Hf3ZrMo4Si4 (Pm)

This crystal was built from HfMoSi (Pnma) by replacing 25% of the Hf by Zr in an ordered pattern.

How was it computed?
Our DFT code relaxed the cell in r2SCAN, with our DFT code's soft PAW datasets, plane waves to 500 eV, Gaussian smearing of 0.1 eV. That geometry also served for the hybrid HSE06 (our DFT code). A copy was also relaxed with PBEsol (our DFT code) and the machine-learned potential SevenNet-l3i5.

Computing times, on virtual CPUs of a shared AMD EPYC server
Method | k-points | One run
r2SCAN (our DFT code) | 5×9×4 | 2.7 min on 1 CPU
r2SCAN (VASP) | 5×9×4 | not given
PBEsol (our DFT code) | 5×9×4 | 1.7 min on 1 CPU
SCAN+rVV10 (VASP) | 5×9×4 | not given
r2SCAN+SOC (our DFT code) | 5×9×4 | 3.6 min on 2 CPUs
HSE06 (our DFT code) | 5×9×4 | 2.5 min on 8 CPUs
SevenNet-l3i5 | n/a | under 1 s on 1 CPU
One run is the wall time to compute the 12-atom cell from scratch, at fixed geometry with those k-points, plus any analysis of its bands, orbitals and charges, which differs between methods.

HSE06 tends to make a metal's bands too wide and its moments too large, so a GGA is often nearer to measurement. The density of states is a broadened average over interpolated bands, and can be 20% or more from the value at the Fermi level itself. The k-mesh alone can make changes of about 3% in the density of states, so its trend here is hardly resolved.

Where are the atoms?
The crystal is monoclinic (Pm). Its primitive cell in POSCAR format:
Hf3ZrMo4Si4
1.0
6.9473 0 0.0009
0 3.493 0
0.001 0 8.1845
Si Mo Zr Hf
4 4 1 3
Direct
0.7563 0.25 0.3624
0.2424 0.75 0.6371
0.745 0.75 0.8638
0.2559 0.25 0.1372
0.6331 0.25 0.0626
0.3664 0.75 0.9387
0.868 0.75 0.5613
0.1329 0.25 0.4374
0.5437 0.25 0.6675
0.4557 0.75 0.3316
0.9562 0.75 0.1673
0.0443 0.25 0.8331

What does the calculation predict?
Property | Method and value
Formation energy (eV/atom) | r2SCAN gives −0.745, PBEsol gives −0.755, SevenNet-l3i5 gives −0.733
Volume per atom (Å³) | r2SCAN gives 16.55, PBEsol gives 16.25, SevenNet-l3i5 gives 16.75
Bulk modulus (GPa) | SevenNet-l3i5 gives 163
Density of states within 0.4 eV of E_F (states/eV per atom) | r2SCAN gives 0.42, HSE06 gives 0.33, PBEsol gives 0.46

It has no band gap in r2SCAN, and the states at the Fermi level are mainly Mo d and Hf d. It has none in HSE06 either.

What is known of its stability?
At 0 K, SevenNet-l3i5 finds no imaginary vibration in a supercell of 48 atoms.